Hexagonal Sc6PtSeS from first principles

This crystal was built from Sc6PtTe2 (P-62m) by replacing Te by Se, then replacing 50% of the Se by S in an ordered pattern.

How was it computed?
Our DFT code relaxed the cell in PBEsol, with our DFT code's soft PAW datasets, plane waves to 420 eV, Gaussian smearing of 0.1 eV. A copy was also relaxed with the hybrid HSE06 (our DFT code), the machine-learned potential SevenNet-0 and r2SCAN (our DFT code).

Computing times, on virtual CPUs of a shared AMD EPYC server
Method | k-points | One run
PBEsol (our DFT code) | 5×5×8 | 30 s on 1 CPU
r2SCAN (our DFT code) | 5×5×8 | 33 s on 1 CPU
MS0 (VASP) | 5×5×8 | not given
HSE06 (our DFT code) | 5×5×8 | 77 s on 6 CPUs
HSEsol (our DFT code) | 5×5×8 | 62 s on 6 CPUs
SevenNet-0 | n/a | under 1 s on 1 CPU
One run is the wall time to compute the 9-atom cell from scratch, at fixed geometry with those k-points, plus any analysis of its bands, orbitals and charges, which differs between methods.

The formation energy's elemental references include the S8 molecule. HSE06 tends to make a metal's bands too wide and its moments too large, so a GGA is often nearer to measurement. The density of states is a broadened average over interpolated bands, and can be 20% or more from the value at the Fermi level itself.

What does the calculation predict?
Property | PBEsol | HSE06 | SevenNet-0 | r2SCAN
Formation energy (eV/atom) | −1.053 | −1.075 | −1.081 | −1.108
Volume per atom (Å³) | 18.94 | 19.67 | 19.44 | 19.62
Bulk modulus (GPa) | 90 | n/a | 100 | n/a
Density of states within 0.4 eV of E_F (states/eV per atom) | 1.06 | 0.72 | n/a | 0.98
Shear modulus (GPa) | 40 | n/a | 31 | n/a
Debye temperature from elasticity (K) | 332 | n/a | 299 | n/a

It has no band gap in PBEsol, and the states at the Fermi level are mainly Sc d. It has none in HSE06 or HSEsol either.

What is known of its stability?
At 0 K, PBEsol finds no imaginary vibration at the zone centre, though r2SCAN finds almost no stiffness against one strain.

Where are the atoms?
{"space_group": "P-6 (No. 174)", "abc_angstrom": [7.366, 7.366, 3.627], "angles": [90, 90, 120], "sites": [["Sc", "3j", 0.6009, 0.0105, 0], ["Sc", "3k", 0.2629, 0.0032, 0.5], ["S", "1f", 0.6667, 0.3333, 0.5], ["Se", "1d", 0.3333, 0.6667, 0.5], ["Pt", "1a", 0, 0, 0]]}